Relaxed structures: In2Ga4As3Sb3

In In2Ga4As3Sb3, one As atom in 9 was replaced by Si, S or Sn. All runs used one cell of 36 atoms, in which the atoms and the lattice relaxed.

Si substituting for As in In2Ga4As3Sb3 (P31m), 1 in 9, relaxed in r2SCAN:
36
Lattice="7.3851 0 7.0195 -3.6928 6.372 7.0198 -3.6928 -6.372 7.0198" pbc="T T T"
As -1.176 -2.002 2.579
Si 2.317 0 2.555
As -1.176 2.002 2.579
Ga 0.066 0 3.373
Sb 0 0 6.069
Ga -1.2 -2.087 7.139
Ga 2.418 0 7.124
Ga -1.2 2.087 7.139
As 2.508 -4.352 9.599
As -1.153 -2.026 9.6
As 2.334 0 9.593
As -1.153 2.026 9.6
As 2.508 4.352 9.599
In -0.042 -4.327 10.418
In -3.683 -2.136 10.43
In 3.693 -2.131 10.443
Ga 0 0 10.415
In -3.683 2.136 10.43
In 3.693 2.131 10.443
In -0.042 4.327 10.418
Sb 0.001 0 13.101
Sb 0.01 -4.241 13.258
Sb -3.694 -2.112 13.258
Sb 3.699 -2.129 13.276
Sb -3.694 2.112 13.258
Sb 3.699 2.129 13.276
Sb 0.01 4.241 13.258
Ga 2.42 0 14.145
Ga 2.484 -4.296 14.154
Ga -1.219 -2.092 14.156
Ga -4.979 0 14.205
Ga -1.219 2.092 14.156
Ga 2.484 4.296 14.154
As 2.337 0 16.611
Ga -0.008 0 17.421
Sb 0.014 0 20.103

Si substituting for As in In2Ga4As3Sb3 (P31m), 1 in 9, relaxed in PBEsol:
36
Lattice="7.351 0 6.9883 -3.6751 6.3526 6.9878 -3.6751 -6.3526 6.9878" pbc="T T T"
Si 2.31 0 2.548
As -1.169 -1.996 2.57
As -1.169 1.996 2.57
Ga 0.064 0 3.365
Sb -0.002 0 6.04
Ga -1.192 -2.084 7.105
Ga 2.41 0 7.09
Ga -1.192 2.084 7.105
As 2.494 -4.337 9.558
As -1.146 -2.024 9.561
As -5.02 0 9.55
As 2.328 0 9.552
As -1.146 2.024 9.561
As 2.494 4.337 9.558
In -0.043 -4.311 10.372
In -3.665 -2.13 10.381
In 3.675 -2.125 10.397
Ga -0.002 0 10.371
In -3.665 2.13 10.381
In 3.675 2.125 10.397
In -0.043 4.311 10.372
Sb 0 0 13.04
Sb 0.009 -4.227 13.195
Sb -3.679 -2.104 13.195
Sb 3.683 -2.122 13.214
Sb -3.679 2.104 13.195
Sb 3.683 2.122 13.214
Sb 0.009 4.227 13.195
Ga 2.474 -4.284 14.088
Ga -1.212 -2.085 14.089
Ga -4.953 0 14.141
Ga 2.41 0 14.078
Ga -1.212 2.085 14.089
Ga 2.474 4.284 14.088
Ga -0.007 0 17.343
Sb 0.017 0 20.009

S substituting for As in In2Ga4As3Sb3 (P31m), 1 in 9, relaxed in r2SCAN:
36
Lattice="7.4157 0 6.9833 -3.7045 6.4427 6.9798 -3.7045 -6.4427 6.9798" pbc="T T T"
As -1.152 -2.051 2.556
S 2.328 0 2.575
As -1.152 2.051 2.556
Ga -0.028 0 3.356
Sb 0.013 0 6.037
Ga -1.22 -2.1 7.063
Ga 2.429 0 7.074
Ga -1.22 2.1 7.063
As -1.182 -2.022 9.535
As -5.066 0 9.547
As 2.351 0 9.536
As -1.182 2.022 9.535
In 0.025 -4.246 10.362
In -3.712 -2.13 10.404
In 3.712 -2.14 10.37
Ga 0.012 0 10.355
In -3.712 2.13 10.404
In 3.712 2.14 10.37
In 0.025 4.246 10.362
Sb 0.007 0 13.03
Sb -0.007 -4.305 13.197
Sb 3.705 -2.141 13.199
Sb 3.705 2.141 13.199
Sb -0.007 4.305 13.197
Sb -3.709 -2.144 13.252
Sb -3.709 2.144 13.252
Ga 2.494 -4.321 14.047
Ga -1.2 -2.108 14.047
Ga -1.2 2.108 14.047
Ga 2.494 4.321 14.047
Ga -4.99 0 14.083
Ga 2.432 0 14.059
As -1.149 -2.03 16.519
As -1.149 2.03 16.519
Ga 0.018 0 17.351
Sb -0.001 0 20.046

S substituting for As in In2Ga4As3Sb3 (P31m), 1 in 9, relaxed in PBEsol:
36
Lattice="7.3955 0 6.9475 -3.6977 6.4169 6.9475 -3.6977 -6.4169 6.9475" pbc="T T T"
As -1.155 -2.046 2.548
As -1.155 2.046 2.548
S 2.328 0 2.576
Ga -0.023 0 3.34
Sb 0.01 0 6.008
Ga -1.221 -2.093 7.026
Ga 2.417 0 7.039
Ga -1.221 2.093 7.026
As -1.184 -2.017 9.493
As -5.056 0 9.504
As 2.345 0 9.495
As -1.184 2.017 9.493
In 0.026 -4.232 10.311
In 3.702 -2.131 10.319
Ga 0.012 0 10.306
In 3.702 2.131 10.319
In 0.026 4.232 10.311
In -3.706 -2.12 10.353
In -3.706 2.12 10.353
Sb 0.003 0 12.967
Sb -0.012 -4.29 13.132
Sb 3.691 -2.133 13.133
Sb 3.691 2.133 13.133
Sb -0.012 4.29 13.132
Sb -3.707 -2.134 13.188
Sb -3.707 2.134 13.188
Ga 2.481 -4.303 13.975
Ga -1.204 -2.101 13.973
Ga -4.983 0 14.03
Ga 2.421 0 13.986
Ga -1.204 2.101 13.973
Ga 2.481 4.303 13.975
As -1.151 -2.026 16.441
As -1.151 2.026 16.441
Ga 0.014 0 17.27
Sb -0.005 0 19.953

Sn substituting for As in In2Ga4As3Sb3 (P31m), 1 in 9, relaxed in r2SCAN:
36
Lattice="7.4153 0 7.0526 -3.7085 6.4124 7.0536 -3.7085 -6.4124 7.0536" pbc="T T T"
As -1.21 -2.024 2.591
Sn 2.329 0 2.56
As -1.21 2.024 2.591
Ga -0.09 0 3.463
Sb -0.033 0 6.139
Ga 2.427 0 7.147
Ga -1.213 -2.112 7.181
Ga -1.213 2.112 7.181
As -1.157 -2.023 9.645
As -5.061 0 9.646
As 2.339 0 9.632
As -1.157 2.023 9.645
In 0.039 -4.237 10.524
In -3.695 -2.162 10.469
In 3.696 -2.143 10.497
Ga -0.007 0 10.459
In 3.696 2.143 10.497
In -3.695 2.162 10.469
In 0.039 4.237 10.524
Sb 0.004 0 13.162
Sb -3.693 -2.155 13.294
Sb 3.708 -2.142 13.344
Sb 3.708 2.142 13.344
Sb -3.693 2.155 13.294
Sb 0.016 -4.257 13.353
Sb 0.016 4.257 13.353
Ga -4.983 0 14.087
Ga 2.499 -4.326 14.229
Ga -1.217 -2.097 14.221
Ga 2.429 0 14.222
Ga -1.217 2.097 14.221
Ga 2.499 4.326 14.229
As -1.161 -2.039 16.687
As -1.161 2.039 16.687
Ga -0.01 0 17.495
Sb -0.014 0 20.174

Sn substituting for As in In2Ga4As3Sb3 (P31m), 1 in 9, relaxed in PBEsol:
36
Lattice="7.3889 0 7.0375 -3.6941 6.3912 7.0371 -3.6941 -6.3912 7.0371" pbc="T T T"
As -1.202 -2.017 2.585
Sn 2.319 0 2.55
As -1.202 2.017 2.585
Ga -0.096 0 3.471
Sb -0.034 0 6.131
Ga 2.419 0 7.135
Ga -1.209 -2.112 7.168
Ga -1.209 2.112 7.168
As -1.151 -2.023 9.625
As -5.038 0 9.624
As 2.335 0 9.613
As -1.151 2.023 9.625
In -3.68 -2.155 10.438
Ga -0.004 0 10.44
In -3.68 2.155 10.438
In 0.044 -4.22 10.508
In 3.682 -2.135 10.473
In 3.682 2.135 10.473
In 0.044 4.22 10.508
Sb 0.006 0 13.131
Sb 0.017 -4.243 13.323
Sb -3.678 -2.15 13.255
Sb 3.695 -2.135 13.312
Sb -3.678 2.15 13.255
Sb 3.695 2.135 13.312
Sb 0.017 4.243 13.323
Ga -4.964 0 14.057
Ga 2.496 -4.315 14.198
Ga -1.216 -2.087 14.188
Ga 2.422 0 14.191
Ga -1.216 2.087 14.188
Ga 2.496 4.315 14.198
As -1.159 -2.033 16.647
As -1.159 2.033 16.647
Ga -0.008 0 17.451
Sb -0.015 0 20.12
